Orthorhombic GaAl2BN4 from first principles

This crystal was built from GaAl2BN4 (I-4; itself made from AlN by substitution) by rearranging the Al and Ga atoms into a pattern of space group Ama2.

Method
Structure relaxed by PBE in the program VASP. Also run on that structure: the hybrid PBE0@PBE (GPAW). Relaxed separately: the machine-learned potential PET-OMat-S.

Computing times, on virtual CPUs of a shared server
Method | k-points | One run
PBE (VASP) | 5×5×4 | not given
PBE0@PBE (GPAW) | 3×3×2 | 2.5 min on 2 CPUs
PET-OMat-S | n/a | under 1 s on 1 CPU
One run is the wall time to compute the 16-atom cell from scratch, at fixed geometry with those k-points, plus any analysis of its bands, orbitals and charges, which differs between methods.

Structure
The crystal is orthorhombic, Ama2 (No. 40), with a = 6.029 Å, b = 6.026 Å, c = 8.434 Å. Its sites are B 4b (1/4, 0.251, 0.250); N 4b (1/4, 0.029, 0.365), 4b (1/4, 0.471, 0.358), 8c (0.029, 0.255, 0.139); Al 4b (3/4, 0.249, 1/4), 4a (0, 0, 0.500); Ga 4a (0, 0, 0.000). Al has 4 N at 1.89 to 1.93 Å; Ga has 4 N at 1.94 Å; B has 4 N at 1.61 to 1.65 Å.

Stability
At 0 K, PET-OMat-S finds no imaginary vibration in a supercell of 64 atoms. In PBE another ordering, of space group I-42m, lies 27 meV/atom lower.

Properties
Property | Method and value
Band gap (eV) | PBE gives 2.99, PBE0@PBE gives 4.85
Formation energy (eV/atom) | PBE gives −0.945, PET-OMat-S gives −0.995
Volume per atom (Å³) | PBE gives 9.58, PET-OMat-S gives 9.59
Bulk modulus (GPa) | PET-OMat-S gives 216
Harmonic-mean electron mass (m_e) | PBE gives 0.506
Harmonic-mean hole mass (m_e) | PBE gives 0.60

In PBE the gap is direct in this ordered cell; the valence edge is mainly N p.